Computed properties of HfTaNbZrO8 (Cmm2)

HfTaNbZrO8 was built from HfNb2TiO8 (Cmm2; itself made from TiO2 by substitution) by replacing 50% of the Nb by Ta in an ordered pattern, then replacing Ti by Zr.

PBE: plane-wave DFT (VASP), gave the structure
PET-OMat-S: machine-learned potential, relaxed for itself

Computing times, on virtual CPUs of a shared server
Method | k-points | One run
PBE (VASP) | 7×7×6 | 4 min on 2 CPUs
TPSS (VASP) | 7×7×6 | 89 s on 16 CPUs
PET-OMat-S | n/a | under 1 s on 1 CPU
One run is the wall time to compute the 12-atom cell from scratch, at fixed geometry with those k-points, plus any analysis of its bands, orbitals and charges, which differs between methods.

The density of states is a broadened average over interpolated bands, and can be 20% or more from the value at the Fermi level itself. The orbitals' densities at the program's own Fermi level add up to more than the PBE density of states. Two such values in three are over 10% too low, and some by half.

Property | Method and value
Formation energy (eV/atom) | PBE gives −2.974
Volume per atom (Å³) | PBE gives 12.51, PET-OMat-S gives 12.63
Bulk modulus (GPa) | PET-OMat-S gives 203
Density of states within 0.4 eV of E_F (states/eV per atom) | PBE gives 0.50

It has no band gap in PBE, and the states at the Fermi level are mainly Nb d and Ta d.

At 0 K, PET-OMat-S finds no imaginary vibration in a supercell of 48 atoms.

data_HfTaNbZrO8
_symmetry_space_group_name_H-M 'Cmm2'
_symmetry_Int_Tables_number 35
_cell_length_a 6.911
_cell_length_b 6.919
_cell_length_c 6.28
_cell_angle_alpha 90
_cell_angle_beta 90
_cell_angle_gamma 90
loop_
_atom_site_label
_atom_site_fract_x
_atom_site_fract_y
_atom_site_fract_z
O1 0.303 0 0.2391
O2 0 0.2064 0.0114
O3 0.3074 0 0.757
O4 0 0.2002 0.4936
Zr1 0 0 0.7502
Ta1 0 0.5 0.0012
Nb1 0 0 0.2482
Hf1 0 0.5 0.4984